Relaxed structures: Hf3Zr3CN5

In Hf3Zr3CN5, one N atom in 10 (site 3 of 5) was replaced by O or As. All runs used one cell of 24 atoms, in which the atoms and the lattice relaxed.

Hf3Zr3CN5 (Pmm2), relaxed in r2SCAN+rVV10:
{"group": "Pmm2", "cell": {"a": 3.23, "b": 4.563, "c": 9.697}, "sites": [["C", "1c", 0.5, 0, 0.5035], ["Hf", "1a", 0, 0, 0.6645], ["Hf", "1d", 0.5, 0.5, 0.4995], ["Hf", "1d", 0.5, 0.5, 0.8358], ["N", "1b", 0, 0.5, 0.3365], ["N", "1b", 0, 0.5, 0.6693], ["N", "1b", 0, 0.5, 0.9944], ["N", "1c", 0.5, 0, 0.1652], ["N", "1c", 0.5, 0, 0.8314], ["Zr", "1a", 0, 0, 0.001], ["Zr", "1a", 0, 0, 0.3349], ["Zr", "1d", 0.5, 0.5, 0.164]]}

Hf3Zr3CN5 (Pmm2), relaxed in HISS:
{"group": "Pmm2", "cell": {"a": 3.221, "b": 4.548, "c": 9.671}, "sites": [["C", "1a", 0, 0, 0.5028], ["Hf", "1b", 0, 0.5, 0.4989], ["Hf", "1b", 0, 0.5, 0.8369], ["Hf", "1c", 0.5, 0, 0.664], ["N", "1a", 0, 0, 0.1654], ["N", "1a", 0, 0, 0.8321], ["N", "1d", 0.5, 0.5, 0.3356], ["N", "1d", 0.5, 0.5, 0.6694], ["N", "1d", 0.5, 0.5, 0.995], ["Zr", "1b", 0, 0.5, 0.1634], ["Zr", "1c", 0.5, 0, 0.0016], ["Zr", "1c", 0.5, 0, 0.3349]]}

Hf3Zr3CN5 (Pmm2), relaxed in HSE06:
{"group": "Pmm2", "cell": {"a": 3.228, "b": 4.558, "c": 9.689}, "sites": [["C", "1c", 0.5, 0, 0.5026], ["Hf", "1a", 0, 0, 0.6643], ["Hf", "1d", 0.5, 0.5, 0.4988], ["Hf", "1d", 0.5, 0.5, 0.8369], ["N", "1b", 0, 0.5, 0.3356], ["N", "1b", 0, 0.5, 0.6692], ["N", "1b", 0, 0.5, 0.9954], ["N", "1c", 0.5, 0, 0.1653], ["N", "1c", 0.5, 0, 0.8322], ["Zr", "1a", 0, 0, 0.0016], ["Zr", "1a", 0, 0, 0.3346], ["Zr", "1d", 0.5, 0.5, 0.1635]]}

O substituting for N (site 3 of 5) in Hf3Zr3CN5 (Pmm2), 1 in 10, relaxed in r2SCAN:
24
Lattice="3.2383 4.571 0 3.2383 -4.571 0 -3.2383 0 -9.7252" pbc="T T T"
N 0 -2.286 -9.677
Zr -3.181 0 -9.691
Zr -0.058 0 -9.691
N 0 2.286 -9.677
Hf 1.619 -2.266 -8.134
N -1.619 0 -8.068
N 1.619 0 -8.097
Hf 1.619 2.266 -8.134
N 0 -2.286 -6.515
Hf -0.005 0 -6.463
Hf 3.244 0 -6.463
N 0 2.286 -6.515
Hf 1.619 -2.302 -4.855
C -1.619 0 -4.891
C 1.619 0 -4.902
Hf 1.619 2.302 -4.855
N 3.238 -2.286 -3.261
Zr 0.037 0 -3.302
Zr 3.201 0 -3.302
N 3.238 2.286 -3.261
Zr 1.619 -2.194 -1.593
N 1.619 0 -1.632
O 4.857 0 -1.582
Zr 1.619 2.194 -1.593

O substituting for N (site 3 of 5) in Hf3Zr3CN5 (Pmm2), 1 in 10, relaxed in PBEsol:
24
Lattice="3.217 4.541 0 3.217 -4.541 0 -3.217 0 -9.6561" pbc="T T T"
N 0 -2.27 -9.619
Zr -3.17 0 -9.623
Zr -0.047 0 -9.623
N 0 2.27 -9.619
Hf 1.608 -2.254 -8.071
Hf 1.608 2.254 -8.071
N -1.608 0 -8.021
N 1.608 0 -8.04
N 0 -2.27 -6.463
N 0 2.27 -6.463
Hf -0.004 0 -6.425
Hf 3.221 0 -6.425
C -1.608 0 -4.851
C 1.608 0 -4.86
Hf 1.608 -2.284 -4.822
Hf 1.608 2.284 -4.822
Zr 0.034 0 -3.267
Zr 3.183 0 -3.267
N 3.217 -2.27 -3.235
N 3.217 2.27 -3.235
Zr 1.608 -2.191 -1.59
N 1.608 0 -1.611
O 4.825 0 -1.576
Zr 1.608 2.191 -1.59

O substituting for N (site 3 of 5) in Hf3Zr3CN5 (Pmm2), 1 in 10, relaxed in r2SCAN+rVV10:
24
Lattice="3.2312 4.5608 0 3.2312 -4.5608 0 -3.2312 0 -9.7026" pbc="T T T"
N 0 -2.28 -9.655
Zr -3.176 0 -9.669
Zr -0.055 0 -9.669
N 0 2.28 -9.655
Hf 1.616 -2.262 -8.114
N 1.616 0 -8.078
Hf 1.616 2.262 -8.114
N -1.616 0 -8.05
N 0 -2.28 -6.499
N 0 2.28 -6.499
Hf -0.005 0 -6.45
Hf 3.236 0 -6.45
C -1.616 0 -4.879
C 1.616 0 -4.89
Hf 1.616 -2.296 -4.844
Hf 1.616 2.296 -4.844
N 3.231 -2.28 -3.254
Zr 0.036 0 -3.292
Zr 3.195 0 -3.292
N 3.231 2.28 -3.254
Zr 1.616 -2.194 -1.59
N 1.616 0 -1.627
O 4.847 0 -1.58
Zr 1.616 2.194 -1.59

O substituting for N (site 3 of 5) in Hf3Zr3CN5 (Pmm2), 1 in 10, relaxed in HISS:
24
Lattice="3.2237 4.5485 0 3.2237 -4.5485 0 -3.2237 0 -9.6741" pbc="T T T"
N 0 -2.274 -9.633
Zr -3.164 0 -9.646
Zr -0.06 0 -9.646
N 0 2.274 -9.633
Hf 1.612 -2.249 -8.098
N 1.612 0 -8.061
Hf 1.612 2.249 -8.098
N -1.612 0 -8.034
N 0 -2.274 -6.483
N 0 2.274 -6.483
Hf -0.006 0 -6.425
Hf 3.23 0 -6.425
C -1.612 0 -4.857
C 1.612 0 -4.869
Hf 1.612 -2.292 -4.826
Hf 1.612 2.292 -4.826
Zr 0.039 0 -3.284
Zr 3.185 0 -3.284
N 3.224 -2.274 -3.234
N 3.224 2.274 -3.234
Zr 1.612 -2.175 -1.579
N 1.612 0 -1.627
O 4.836 0 -1.573
Zr 1.612 2.175 -1.579

O substituting for N (site 3 of 5) in Hf3Zr3CN5 (Pmm2), 1 in 10, relaxed in HSE06:
24
Lattice="3.2303 4.5582 0 3.2303 -4.5582 0 -3.2303 0 -9.6921" pbc="T T T"
N 0 -2.279 -9.654
Zr -3.172 0 -9.662
Zr -0.059 0 -9.662
N 0 2.279 -9.654
Hf 1.615 -2.254 -8.113
N -1.615 0 -8.051
N 1.615 0 -8.076
Hf 1.615 2.254 -8.113
N 0 -2.279 -6.493
N 0 2.279 -6.493
Hf -0.007 0 -6.441
Hf 3.237 0 -6.441
C -1.615 0 -4.865
C 1.615 0 -4.877
Hf 1.615 -2.297 -4.834
Hf 1.615 2.297 -4.834
Zr 0.039 0 -3.287
Zr 3.191 0 -3.287
N 3.23 -2.279 -3.24
N 3.23 2.279 -3.24
Zr 1.615 -2.179 -1.585
N 1.615 0 -1.627
O 4.845 0 -1.575
Zr 1.615 2.179 -1.585

As substituting for N (site 3 of 5) in Hf3Zr3CN5 (Pmm2), 1 in 10, relaxed in r2SCAN:
24
Lattice="3.2879 4.654 0 3.2879 -4.654 0 -3.2879 0 -9.9426" pbc="T T T"
N 0 -2.327 -9.833
Zr -3.159 0 -9.778
Zr -0.129 0 -9.778
N 0 2.327 -9.833
Hf 1.644 -2.274 -8.294
Hf 1.644 2.274 -8.294
N -1.644 0 -8.151
N 1.644 0 -8.241
N 0 -2.327 -6.66
N 0 2.327 -6.66
Hf -0.017 0 -6.616
Hf 3.305 0 -6.616
C 1.644 0 -5.087
Hf 1.644 -2.35 -4.988
C -1.644 0 -5.037
Hf 1.644 2.35 -4.988
Zr 0.076 0 -3.502
Zr 3.212 0 -3.502
N 3.288 -2.327 -3.405
N 3.288 2.327 -3.405
N 1.644 0 -1.68
Zr 1.644 -2.132 -1.607
As 4.932 0 -1.635
Zr 1.644 2.132 -1.607

As substituting for N (site 3 of 5) in Hf3Zr3CN5 (Pmm2), 1 in 10, relaxed in PBEsol:
24
Lattice="3.2658 4.6239 0 3.2658 -4.6239 0 -3.2658 0 -9.8592" pbc="T T T"
N 0 -2.312 -9.771
N 0 2.312 -9.771
Zr -3.15 0 -9.692
Zr -0.115 0 -9.692
Hf 1.633 -2.268 -8.215
N 1.633 0 -8.174
Hf 1.633 2.268 -8.215
N -1.633 0 -8.094
N 0 -2.312 -6.598
Hf -0.014 0 -6.568
Hf 3.279 0 -6.568
N 0 2.312 -6.598
C -1.633 0 -4.988
C 1.633 0 -5.041
Hf 1.633 -2.333 -4.95
Hf 1.633 2.333 -4.95
Zr 0.08 0 -3.463
Zr 3.186 0 -3.463
N 3.266 -2.312 -3.361
N 3.266 2.312 -3.361
Zr 1.633 -2.124 -1.614
N 1.633 0 -1.645
As 4.899 0 -1.625
Zr 1.633 2.124 -1.614

As substituting for N (site 3 of 5) in Hf3Zr3CN5 (Pmm2), 1 in 10, relaxed in r2SCAN+rVV10:
24
Lattice="3.2801 4.6437 0 3.2801 -4.6437 0 -3.2801 0 -9.919" pbc="T T T"
N 0 -2.322 -9.812
Zr -3.151 0 -9.756
Zr -0.129 0 -9.756
N 0 2.322 -9.812
Hf 1.64 -2.272 -8.272
Hf 1.64 2.272 -8.272
N 1.64 0 -8.221
N -1.64 0 -8.13
N 0 -2.322 -6.644
Hf -0.016 0 -6.602
Hf 3.296 0 -6.602
N 0 2.322 -6.644
C 1.64 0 -5.075
Hf 1.64 -2.344 -4.978
C -1.64 0 -5.024
Hf 1.64 2.344 -4.978
Zr 0.077 0 -3.491
Zr 3.203 0 -3.491
N 3.28 -2.322 -3.393
N 3.28 2.322 -3.393
N 1.64 0 -1.678
Zr 1.64 -2.129 -1.606
As 4.92 0 -1.631
Zr 1.64 2.129 -1.606

As substituting for N (site 3 of 5) in Hf3Zr3CN5 (Pmm2), 1 in 10, relaxed in HISS:
24
Lattice="3.274 4.6295 0 3.274 -4.6295 0 -3.274 0 -9.8889" pbc="T T T"
N 0 -2.315 -9.786
N 0 2.315 -9.786
Zr -3.144 0 -9.737
Zr -0.13 0 -9.737
Hf 1.637 -2.25 -8.257
Hf 1.637 2.25 -8.257
N 1.637 0 -8.2
N -1.637 0 -8.121
N 0 -2.315 -6.627
Hf -0.018 0 -6.576
Hf 3.292 0 -6.576
N 0 2.315 -6.627
Hf 1.637 -2.342 -4.956
C -1.637 0 -5.002
C 1.637 0 -5.049
Hf 1.637 2.342 -4.956
Zr 0.076 0 -3.48
Zr 3.198 0 -3.48
N 3.274 -2.315 -3.376
N 3.274 2.315 -3.376
N 1.637 0 -1.681
Zr 1.637 -2.117 -1.586
As 4.911 0 -1.628
Zr 1.637 2.117 -1.586

As substituting for N (site 3 of 5) in Hf3Zr3CN5 (Pmm2), 1 in 10, relaxed in HSE06:
24
Lattice="3.2811 4.6402 0 3.2811 -4.6402 0 -3.2811 0 -9.9049" pbc="T T T"
N 0 -2.32 -9.808
N 0 2.32 -9.808
Zr -3.152 0 -9.748
Zr -0.129 0 -9.748
Hf 1.641 -2.255 -8.27
Hf 1.641 2.255 -8.27
N 1.641 0 -8.215
N -1.641 0 -8.134
N 0 -2.32 -6.635
Hf -0.019 0 -6.59
Hf 3.3 0 -6.59
N 0 2.32 -6.635
C 1.641 0 -5.058
Hf 1.641 -2.347 -4.965
C -1.641 0 -5.008
Hf 1.641 2.347 -4.965
Zr 0.077 0 -3.484
Zr 3.204 0 -3.484
N 3.281 -2.32 -3.379
N 3.281 2.32 -3.379
N 1.641 0 -1.675
Zr 1.641 -2.121 -1.594
As 4.922 0 -1.631
Zr 1.641 2.121 -1.594
